Monoclinic Lu2TaNbO8 from first principles

Lu2TaNbO8 was built from Y2TaNbO8 (C2; itself made from YNbO4 by substitution) by replacing Y by Lu.

The geometry is from PBE (VASP, 520 eV cutoff) under symmetry constraints. Single-point runs followed with the hybrid HSE06@PBE (GPAW) and r2SCAN (VASP). Values from the machine-learned potential SevenNet-l3i5 follow a separate relaxation.

Computing times, on virtual CPUs of a shared server
Method | k-points | One run
PBE (VASP) | 5×5×7 | not given
r2SCAN (VASP) | 5×5×7 | not given
HSE06@PBE (GPAW) | 3×3×4 | 6.8 min on 8 CPUs
SevenNet-l3i5 | n/a | 1.3 s on 1 CPU
One run is the wall time to compute the 12-atom cell from scratch, at fixed geometry with those k-points, plus any analysis of its bands, orbitals and charges, which differs between methods.

PBE (VASP): With the Lu_3 pseudopotential, Lu's bonds to O and F come out up to about 1% shorter than in all-electron runs with the same functional, and volumes up to 4% smaller.

The crystal is monoclinic (C2). Its primitive cell in fractional coordinates:
a, b, c = 6.462, 6.462, 5.057 Å; α, β, γ = 110.97°, 110.97°, 114.66°
O 0.7224 0.7872 0.9682
O 0.2128 0.2776 0.0318
O 0.2861 0.2226 0.5382
O 0.7774 0.7139 0.4618
O 0.4512 0.8746 0.4105
O 0.1254 0.5488 0.5895
O 0.5479 0.1263 0.0906
O 0.8737 0.4521 0.9094
Lu 0.1297 0.8703 0
Lu 0.8702 0.1298 0.5
Nb 0.6075 0.3925 0
Ta 0.3957 0.6043 0.5

Lu has 8 O at 2.26 to 2.41 Å; Ta has 6 O at 1.88 to 2.37 Å; Nb has 4 O at 1.86 to 1.94 Å.

Property | Method and value
Band gap (eV) | PBE gives 3.63, HSE06@PBE gives 5.65, r2SCAN gives 4.02
Formation energy (eV/atom) | PBE gives −3.261, SevenNet-l3i5 gives −3.199
Volume per atom (Å³) | PBE gives 11.97, SevenNet-l3i5 gives 12.06
Bulk modulus (GPa) | SevenNet-l3i5 gives 153
Harmonic-mean electron mass (m_e) | PBE gives 3.073
Harmonic-mean hole mass (m_e) | PBE gives 1.86

In PBE the gap is indirect; the valence edge is mainly O p; the conduction edge is mainly Nb d.

At 0 K, SevenNet-l3i5 finds no imaginary vibration in a supercell of 24 atoms.